Relaxed structures: Ca2VO3

In Ca2VO3, one V atom in 8 was replaced by Ti, Cr or Zr. All runs used one cell of 48 atoms, in which the atoms and the lattice relaxed.

Ca2VO3 (C2/m), spin-polarized, relaxed in HSE06:
{"group": "C2/m", "cell": {"a": 5.665, "b": 3.297, "c": 7.877, "beta": 90.15}, "sites": [["Ca", "4i", 0.1668, 0.5, 0.6788], ["O", "2c", 0, 0, 0.5], ["O", "4i", 0.1655, 0.5, 0.1448], ["V", "2a", 0, 0, 0]]}

Ca2VO3 (C2/m), spin-polarized, relaxed in r2SCAN+rVV10:
{"group": "C2/m", "cell": {"a": 5.629, "b": 3.285, "c": 7.834, "beta": 90.22}, "sites": [["Ca", "4i", 0.1667, 0.5, 0.6793], ["O", "2c", 0, 0, 0.5], ["O", "4i", 0.1653, 0.5, 0.1429], ["V", "2a", 0, 0, 0]]}

Ti substituting for V in Ca2VO3 (C2/m), 1 in 8, spin-polarized, relaxed in HSE06:
{"group": "C2/m", "cell": {"a": 11.362, "b": 13.158, "c": 9.715, "beta": 125.68}, "sites": [["Ca", "4i", 0.0048, 0.5, 0.6783], ["Ca", "4i", 0.0057, 0, 0.6758], ["Ca", "8j", 0.0061, 0.2501, 0.6787], ["Ca", "8j", 0.2437, 0.3745, 0.3209], ["Ca", "8j", 0.244, 0.1242, 0.321], ["O", "4f", 0.25, 0.25, 0.5], ["O", "4h", 0, 0.1253, 0.5], ["O", "4h", 0, 0.375, 0.5], ["O", "4i", 0.2394, 0.5, 0.1454], ["O", "4i", 0.2448, 0, 0.1466], ["O", "4i", 0.2495, 0, 0.5004], ["O", "8j", 0.0098, 0.3743, 0.8555], ["O", "8j", 0.0116, 0.1238, 0.8548], ["O", "8j", 0.2393, 0.2495, 0.1448], ["Ti", "2a", 0, 0, 0], ["V", "2b", 0, 0.5, 0], ["V", "4g", 0, 0.249, 0], ["V", "8j", 0.2488, 0.3752, 0.9995]]}

Ti substituting for V in Ca2VO3 (C2/m), 1 in 8, spin-polarized, relaxed in PBEsol:
{"group": "C2/m", "cell": {"a": 11.162, "b": 13.015, "c": 9.575, "beta": 125.43}, "sites": [["Ca", "4i", 0.006, 0, 0.6764], ["Ca", "4i", 0.0065, 0.5, 0.681], ["Ca", "8j", 0.007, 0.2501, 0.6801], ["Ca", "8j", 0.2427, 0.3744, 0.3188], ["Ca", "8j", 0.244, 0.1243, 0.3211], ["O", "4f", 0.25, 0.25, 0.5], ["O", "4h", 0, 0.1255, 0.5], ["O", "4h", 0, 0.3753, 0.5], ["O", "4i", 0.237, 0.5, 0.139], ["O", "4i", 0.2407, 0, 0.1401], ["O", "4i", 0.2498, 0.5, 0.4981], ["O", "8j", 0.013, 0.3736, 0.8627], ["O", "8j", 0.0132, 0.1234, 0.8585], ["O", "8j", 0.2365, 0.2493, 0.1383], ["Ti", "2a", 0, 0, 0], ["V", "2b", 0, 0.5, 0], ["V", "4g", 0, 0.2472, 0], ["V", "8j", 0.2499, 0.3754, 0.9996]]}

Ti substituting for V in Ca2VO3 (C2/m), 1 in 8, spin-polarized, relaxed in r2SCAN:
{"group": "C2/m", "cell": {"a": 11.328, "b": 13.137, "c": 9.692, "beta": 125.62}, "sites": [["Ca", "4i", 0.0052, 0.5, 0.6789], ["Ca", "4i", 0.0058, 0, 0.6759], ["Ca", "8j", 0.0063, 0.2501, 0.6791], ["Ca", "8j", 0.2435, 0.3745, 0.3204], ["Ca", "8j", 0.244, 0.1242, 0.3211], ["O", "4f", 0.25, 0.25, 0.5], ["O", "4h", 0, 0.1254, 0.5], ["O", "4h", 0, 0.3751, 0.5], ["O", "4i", 0.2387, 0.5, 0.1437], ["O", "4i", 0.2439, 0, 0.1449], ["O", "4i", 0.2497, 0, 0.5008], ["O", "8j", 0.0106, 0.3741, 0.8575], ["O", "8j", 0.0121, 0.1235, 0.8559], ["O", "8j", 0.2385, 0.2494, 0.143], ["Ti", "2a", 0, 0, 0], ["V", "2b", 0, 0.5, 0], ["V", "4g", 0, 0.2485, 0], ["V", "8j", 0.2489, 0.3752, 0.9995]]}

Ti substituting for V in Ca2VO3 (C2/m), 1 in 8, spin-polarized, relaxed in r2SCAN+rVV10:
{"group": "C2/m", "cell": {"a": 11.288, "b": 13.095, "c": 9.659, "beta": 125.61}, "sites": [["Ca", "4i", 0.0053, 0.5, 0.6791], ["Ca", "4i", 0.0059, 0, 0.676], ["Ca", "8j", 0.0064, 0.2501, 0.6792], ["Ca", "8j", 0.2434, 0.3745, 0.3204], ["Ca", "8j", 0.244, 0.1242, 0.321], ["O", "4f", 0.25, 0.25, 0.5], ["O", "4h", 0, 0.1254, 0.5], ["O", "4h", 0, 0.3751, 0.5], ["O", "4i", 0.2386, 0.5, 0.1434], ["O", "4i", 0.2436, 0, 0.1445], ["O", "4i", 0.2496, 0, 0.5009], ["O", "8j", 0.0107, 0.3741, 0.8578], ["O", "8j", 0.0122, 0.1236, 0.8561], ["O", "8j", 0.2383, 0.2493, 0.1428], ["Ti", "2a", 0, 0, 0], ["V", "2b", 0, 0.5, 0], ["V", "4g", 0, 0.2484, 0], ["V", "8j", 0.2489, 0.3752, 0.9996]]}

Cr substituting for V in Ca2VO3 (C2/m), 1 in 8, spin-polarized, relaxed in HSE06:
{"group": "C2/m", "cell": {"a": 11.305, "b": 13.241, "c": 9.692, "beta": 125.55}, "sites": [["Ca", "4i", 0.1722, 0, 0.6803], ["Ca", "4i", 0.1727, 0.5, 0.6784], ["Ca", "8j", 0.0772, 0.3752, 0.3209], ["Ca", "8j", 0.0789, 0.1258, 0.3219], ["Ca", "8j", 0.1716, 0.249, 0.6778], ["Cr", "2a", 0, 0, 0], ["O", "4f", 0.25, 0.25, 0.5], ["O", "4h", 0, 0.1238, 0.5], ["O", "4h", 0, 0.3751, 0.5], ["O", "4i", 0.0904, 0, 0.8602], ["O", "4i", 0.0954, 0.5, 0.8551], ["O", "4i", 0.2497, 0, 0.5007], ["O", "8j", 0.0944, 0.2501, 0.8551], ["O", "8j", 0.156, 0.3758, 0.1448], ["O", "8j", 0.1594, 0.1291, 0.1495], ["V", "2b", 0, 0.5, 0], ["V", "4g", 0, 0.2508, 0], ["V", "8j", 0.25, 0.3742, 0.9982]]}

Cr substituting for V in Ca2VO3 (C2/m), 1 in 8, spin-polarized, relaxed in PBEsol:
{"group": "C2/m", "cell": {"a": 11.115, "b": 13.142, "c": 9.552, "beta": 125.46}, "sites": [["Ca", "4i", 0.0069, 0, 0.6809], ["Ca", "4i", 0.0087, 0.5, 0.6817], ["Ca", "8j", 0.0068, 0.2514, 0.6786], ["Ca", "8j", 0.2419, 0.1257, 0.3196], ["Ca", "8j", 0.2431, 0.3754, 0.3198], ["Cr", "2a", 0, 0, 0], ["O", "4f", 0.25, 0.25, 0.5], ["O", "4h", 0, 0.1248, 0.5], ["O", "4h", 0, 0.3763, 0.5], ["O", "4i", 0.2298, 0, 0.1346], ["O", "4i", 0.2376, 0.5, 0.1387], ["O", "4i", 0.2495, 0.5, 0.5002], ["O", "8j", 0.0131, 0.1305, 0.8571], ["O", "8j", 0.0133, 0.3757, 0.8612], ["O", "8j", 0.237, 0.2503, 0.139], ["V", "2b", 0, 0.5, 0], ["V", "4g", 0, 0.2509, 0], ["V", "8j", 0.2486, 0.126, 0.9983]]}

Cr substituting for V in Ca2VO3 (C2/m), 1 in 8, spin-polarized, relaxed in r2SCAN:
{"group": "C2/m", "cell": {"a": 11.274, "b": 13.236, "c": 9.674, "beta": 125.59}, "sites": [["Ca", "4i", 0.1724, 0, 0.6807], ["Ca", "4i", 0.1732, 0.5, 0.6792], ["Ca", "8j", 0.0771, 0.3753, 0.3207], ["Ca", "8j", 0.0786, 0.1258, 0.3213], ["Ca", "8j", 0.1716, 0.2488, 0.6779], ["Cr", "2a", 0, 0, 0], ["O", "4f", 0.25, 0.25, 0.5], ["O", "4h", 0, 0.1238, 0.5], ["O", "4h", 0, 0.3751, 0.5], ["O", "4i", 0.0916, 0, 0.8617], ["O", "4i", 0.0963, 0.5, 0.8567], ["O", "4i", 0.2495, 0, 0.5005], ["O", "8j", 0.0953, 0.2502, 0.8567], ["O", "8j", 0.1549, 0.3758, 0.1432], ["O", "8j", 0.1584, 0.1295, 0.1476], ["V", "2b", 0, 0.5, 0], ["V", "4g", 0, 0.2508, 0], ["V", "8j", 0.2499, 0.3742, 0.9983]]}

Cr substituting for V in Ca2VO3 (C2/m), 1 in 8, spin-polarized, relaxed in r2SCAN+rVV10:
{"group": "C2/m", "cell": {"a": 11.235, "b": 13.194, "c": 9.643, "beta": 125.61}, "sites": [["Ca", "4i", 0.1724, 0, 0.6808], ["Ca", "4i", 0.1733, 0.5, 0.6794], ["Ca", "8j", 0.077, 0.3753, 0.3206], ["Ca", "8j", 0.0785, 0.1258, 0.3212], ["Ca", "8j", 0.1717, 0.2488, 0.678], ["Cr", "2a", 0, 0, 0], ["O", "4f", 0.25, 0.25, 0.5], ["O", "4h", 0, 0.1238, 0.5], ["O", "4h", 0, 0.3751, 0.5], ["O", "4i", 0.0919, 0, 0.8619], ["O", "4i", 0.0964, 0.5, 0.857], ["O", "4i", 0.2495, 0, 0.5004], ["O", "8j", 0.0955, 0.2501, 0.8569], ["O", "8j", 0.1548, 0.3757, 0.1429], ["O", "8j", 0.1582, 0.1295, 0.1472], ["V", "2b", 0, 0.5, 0], ["V", "4g", 0, 0.2508, 0], ["V", "8j", 0.2499, 0.3742, 0.9983]]}

Zr substituting for V in Ca2VO3 (C2/m), 1 in 8, spin-polarized, relaxed in HSE06:
{"group": "C2/m", "cell": {"a": 11.39, "b": 13.184, "c": 9.748, "beta": 125.68}, "sites": [["Ca", "4i", 0.0038, 0.5, 0.6778], ["Ca", "4i", 0.005, 0, 0.673], ["Ca", "8j", 0.0063, 0.2509, 0.678], ["Ca", "8j", 0.2438, 0.3743, 0.3209], ["Ca", "8j", 0.2444, 0.1241, 0.3221], ["O", "4f", 0.25, 0.25, 0.5], ["O", "4h", 0, 0.1254, 0.5], ["O", "4h", 0, 0.3754, 0.5], ["O", "4i", 0.2396, 0.5, 0.1459], ["O", "4i", 0.2494, 0, 0.5015], ["O", "4i", 0.2498, 0.5, 0.8526], ["O", "8j", 0.0093, 0.3743, 0.8556], ["O", "8j", 0.0138, 0.1266, 0.8528], ["O", "8j", 0.2389, 0.2493, 0.145], ["V", "2b", 0, 0.5, 0], ["V", "4g", 0, 0.2508, 0], ["V", "8j", 0.2478, 0.3749, 0.9993], ["Zr", "2a", 0, 0, 0]]}

Zr substituting for V in Ca2VO3 (C2/m), 1 in 8, spin-polarized, relaxed in PBEsol:
{"group": "C2/m", "cell": {"a": 11.174, "b": 13.047, "c": 9.61, "beta": 125.32}, "sites": [["Ca", "4i", 0.0051, 0, 0.6738], ["Ca", "4i", 0.0053, 0.5, 0.6806], ["Ca", "8j", 0.0071, 0.2509, 0.6794], ["Ca", "8j", 0.2427, 0.3744, 0.3183], ["Ca", "8j", 0.2456, 0.1249, 0.3242], ["O", "4f", 0.25, 0.25, 0.5], ["O", "4h", 0, 0.1259, 0.5], ["O", "4h", 0, 0.3758, 0.5], ["O", "4i", 0.2373, 0.5, 0.1389], ["O", "4i", 0.2458, 0, 0.1433], ["O", "4i", 0.2498, 0.5, 0.4968], ["O", "8j", 0.013, 0.3738, 0.8629], ["O", "8j", 0.0135, 0.127, 0.8543], ["O", "8j", 0.2363, 0.2494, 0.1382], ["V", "2b", 0, 0.5, 0], ["V", "4g", 0, 0.2487, 0], ["V", "8j", 0.2495, 0.3751, 0.9996], ["Zr", "2a", 0, 0, 0]]}

Zr substituting for V in Ca2VO3 (C2/m), 1 in 8, spin-polarized, relaxed in r2SCAN:
{"group": "C2/m", "cell": {"a": 11.351, "b": 13.171, "c": 9.725, "beta": 125.58}, "sites": [["Ca", "4i", 0.0042, 0.5, 0.6784], ["Ca", "4i", 0.0051, 0, 0.6732], ["Ca", "8j", 0.0065, 0.251, 0.6783], ["Ca", "8j", 0.2436, 0.3743, 0.3203], ["Ca", "8j", 0.2448, 0.1244, 0.3227], ["O", "4f", 0.25, 0.25, 0.5], ["O", "4h", 0, 0.1256, 0.5], ["O", "4h", 0, 0.3755, 0.5], ["O", "4i", 0.2389, 0.5, 0.144], ["O", "4i", 0.2491, 0, 0.1461], ["O", "4i", 0.2495, 0, 0.5018], ["O", "8j", 0.0103, 0.3742, 0.8576], ["O", "8j", 0.0138, 0.127, 0.8535], ["O", "8j", 0.2381, 0.2493, 0.1431], ["V", "2b", 0, 0.5, 0], ["V", "4g", 0, 0.2506, 0], ["V", "8j", 0.2481, 0.3749, 0.9993], ["Zr", "2a", 0, 0, 0]]}

Zr substituting for V in Ca2VO3 (C2/m), 1 in 8, spin-polarized, relaxed in r2SCAN+rVV10:
{"group": "C2/m", "cell": {"a": 11.312, "b": 13.13, "c": 9.691, "beta": 125.56}, "sites": [["Ca", "4i", 0.004, 0.5, 0.6784], ["Ca", "4i", 0.0052, 0, 0.6733], ["Ca", "8j", 0.0065, 0.251, 0.6783], ["Ca", "8j", 0.2436, 0.3743, 0.3202], ["Ca", "8j", 0.2448, 0.1244, 0.3228], ["O", "4f", 0.25, 0.25, 0.5], ["O", "4h", 0, 0.1256, 0.5], ["O", "4h", 0, 0.3756, 0.5], ["O", "4i", 0.2388, 0.5, 0.1437], ["O", "4i", 0.2489, 0, 0.146], ["O", "4i", 0.2494, 0, 0.5018], ["O", "8j", 0.0104, 0.3742, 0.8578], ["O", "8j", 0.0138, 0.1269, 0.8535], ["O", "8j", 0.238, 0.2493, 0.1428], ["V", "2b", 0, 0.5, 0], ["V", "4g", 0, 0.2505, 0], ["V", "8j", 0.2481, 0.3749, 0.9993], ["Zr", "2a", 0, 0, 0]]}
